Relaxed structures: LaPd2Al3

In LaPd2Al3, every Pd atom was replaced by Li, Mg or Ag. Each began in the structure of LaPd2Al3, and the atoms and the lattice relaxed within its symmetry.

LaAg2Al3 (P6/mmm), relaxed in PBE (SIESTA):
{"group": "P6/mmm", "cell": {"a": 5.635, "c": 4.425}, "sites": [["Ag", "2c", "1/3", "2/3", 0], ["Al", "3g", 0, 0.5, 0.5], ["La", "1a", 0, 0, 0]]}

LaMg2Al3 (P6/mmm), held on the lattice of LaPd2Al3, relaxed in PBEsol (VASP):
{"group": "P6/mmm", "cell": {"a": 5.464, "c": 4.226}, "sites": [["Al", "3g", 0, 0.5, 0.5], ["La", "1a", 0, 0, 0], ["Mg", "2c", "1/3", "2/3", 0]]}
